TaNb7N8 (Pmm2)

The starting structure is that of NbN (P6_3/mmc), with 1/8 of the Nb replaced by Ta in one ordered arrangement.

Structure relaxed by PBEsol in the program Quantum ESPRESSO. Relaxed separately: the machine-learned potential SevenNet-l3i5.

Computing times, on virtual CPUs of a shared server
Method | k-points | One run
PBEsol (Quantum ESPRESSO) | 10×6×3 | 5.2 min on 8 CPUs
r2SCAN (GPAW) | 10×6×3 | not given
SevenNet-l3i5 | n/a | 1.1 s on 1 CPU
One run is the wall time to compute the 16-atom cell from scratch, at fixed geometry with those k-points, plus any analysis of its bands, orbitals and charges, which differs between methods.

The density of states is a broadened average over interpolated bands, and can be 20% or more from the value at the Fermi level itself.

The crystal is orthorhombic (Pmm2). Its primitive cell in extended XYZ format, in Å:
16
Lattice="2.9561 0 0 0 5.5119 0 0 0 10.2358" pbc="T T T"
N 1.478 1.377 0
N 1.478 4.135 0
N 0 1.38 2.569
N 0 4.132 2.569
N 1.478 1.387 5.107
N 1.478 4.125 5.107
N 0 1.376 7.677
N 0 4.136 7.677
Nb 1.478 2.756 1.704
Nb 0 0 0.855
Nb 1.478 0 3.411
Nb 1.478 2.756 6.832
Nb 0 0 5.97
Nb 0 2.756 9.384
Nb 1.478 0 8.529
Ta 0 2.756 4.258

Property | PBEsol | SevenNet-l3i5
Formation energy (eV/atom) | −1.348 | −1.077
Bulk modulus (GPa) | n/a | 304
Density of states within 0.4 eV of E_F (states/eV per atom) | 0.20 | n/a

At 0 K, SevenNet-l3i5 finds no imaginary vibration in a supercell of 32 atoms.